Relaxed structures: MgZn4O5

In MgZn4O5, every Mg atom was replaced by Cu, Cd or Sn. Each began in the structure of MgZn4O5, and the atoms and the lattice relaxed within its symmetry.

MgZn4O5 (R3m), relaxed in PBE (SIESTA):
{"group": "R3m", "cell": {"a": 3.28, "c": 40.04}, "sites": [["Mg", "3a", 0, 0, 0.1994], ["O", "3a", 0, 0, 0.0501], ["O", "3a", 0, 0, 0.2495], ["O", "3a", 0, 0, 0.4502], ["O", "3a", 0, 0, 0.6501], ["O", "3a", 0, 0, 0.8504], ["Zn", "3a", 0, 0, 0.4], ["Zn", "3a", 0, 0, 0.6], ["Zn", "3a", 0, 0, 0.8003], ["Zn", "3a", 0, 0, 0]]}

CuZn4O5 (R3m), spin-polarized, relaxed in PBEsol (VASP):
{"group": "R3m", "cell": {"a": 3.214, "c": 39.25}, "sites": [["Cu", "3a", 0, 0, 0.8011], ["O", "3a", 0, 0, 0.1489], ["O", "3a", 0, 0, 0.3502], ["O", "3a", 0, 0, 0.5494], ["O", "3a", 0, 0, 0.7501], ["O", "3a", 0, 0, 0.9498], ["Zn", "3a", 0, 0, 0.0004], ["Zn", "3a", 0, 0, 0.1993], ["Zn", "3a", 0, 0, 0.4009], ["Zn", "3a", 0, 0, 0.5999]]}

SnZn4O5 (R3m), unstable to distortion according to a learned potential, relaxed in PBE (SIESTA):
{"group": "R3m", "cell": {"a": 3.312, "c": 42.934}, "sites": [["O", "3a", 0, 0, 0.1608], ["O", "3a", 0, 0, 0.3451], ["O", "3a", 0, 0, 0.5554], ["O", "3a", 0, 0, 0.7398], ["O", "3a", 0, 0, 0.9503], ["Sn", "3a", 0, 0, 0.7976], ["Zn", "3a", 0, 0, 0.2081], ["Zn", "3a", 0, 0, 0.3923], ["Zn", "3a", 0, 0, 0.6029], ["Zn", "3a", 0, 0, 0.9977]]}

CdZn4O5 (R3m), held on the lattice of MgZn4O5, relaxed in PBE (SIESTA):
{"group": "R3m", "cell": {"a": 3.28, "c": 40.038}, "sites": [["Cd", "3a", 0, 0, 0.7985], ["O", "3a", 0, 0, 0.1564], ["O", "3a", 0, 0, 0.3469], ["O", "3a", 0, 0, 0.5529], ["O", "3a", 0, 0, 0.744], ["O", "3a", 0, 0, 0.9499], ["Zn", "3a", 0, 0, 0.2048], ["Zn", "3a", 0, 0, 0.3959], ["Zn", "3a", 0, 0, 0.6018], ["Zn", "3a", 0, 0, 0.9988]]}
